Crystal record: InGa3AsPSb2 (I212121)

This crystal was modelled from InGa3P2Sb2 (P-4m2; itself made from GaSb by substitution) by replacing 50% of the P by As in an ordered pattern.

We optimised the atoms and lattice with plane-wave HSE06 in VASP, keeping the symmetry. For comparison we relaxed it with r2SCAN (VASP), the machine-learned potential PET-OMat-S and PBEsol (VASP).

Computing times, on virtual CPUs of a shared Intel Xeon server
Method | k-points | One run
HSE06 (VASP) | 3×3×3 | 21 min on 16 CPUs
PBEsol (VASP) | 4×4×4 | 4.5 min on 2 CPUs
r2SCAN (VASP) | 4×4×4 | 3.3 min on 8 CPUs
LAK (VASP) | 4×4×4 | 10 min on 4 CPUs
B1WC (VASP) | 2×2×2 | 4.7 min on 12 CPUs
PET-OMat-S | n/a | under 1 s on 1 CPU
One run is the wall time to compute the 16-atom cell from scratch, at fixed geometry with those k-points, plus any analysis of its bands, orbitals and charges, which differs between methods. Semilocal runs correct the energies, forces and stresses of HSE06 (VASP) for a coarse k-mesh, and a single run's time leaves them out.

Spin-orbit coupling is left out of the properties listed below, though the crystal holds Sb. The formation energy's elemental references include orthorhombic P. The HSE06 k-mesh is coarse, which can put its gap about 0.05 eV off.

The crystal is orthorhombic (I212121). Its primitive cell in POSCAR format:
InGa3AsPSb2
1.0
-4.213 4.213 0
-4.2133 -4.2133 0
4.2132 0.0001 11.9336
As P Ga In Sb
2 2 6 2 4
Direct
0.4359 0.9359 0.3717
0.0641 0.0641 0.6283
0.9364 0.4364 0.3729
0.5636 0.5636 0.6271
0.3774 0.3734 0.7371
0.8597 0.8637 0.7371
0.005 0.5 0
0.495 0 0
0.1226 0.1363 0.2629
0.6403 0.6266 0.2629
0.25 0.7418 0.5
0.75 0.2582 0.5
0.6853 0.1853 0.8706
0.1834 0.6834 0.8669
0.8147 0.8147 0.1294
0.3166 0.3166 0.1331

In has 2 As at 2.63 and 2 P at 2.57 Å.

Method | Band gap (eV) | Formation energy (eV/atom) | Volume per atom (Å³) | Bulk modulus (GPa)
HSE06 | 0.63 | −0.298 | 26.48 | n/a
r2SCAN | 0.28 | −0.297 | 26.45 | n/a
PET-OMat-S | n/a | −0.193 | 27.48 | 50
PBEsol | 0.00 | −0.168 | 26.22 | n/a

In HSE06 the valence edge is mainly Sb p; the conduction edge is mainly Ga s and Sb s.

At 0 K, PET-OMat-S finds no imaginary vibration in a supercell of 64 atoms.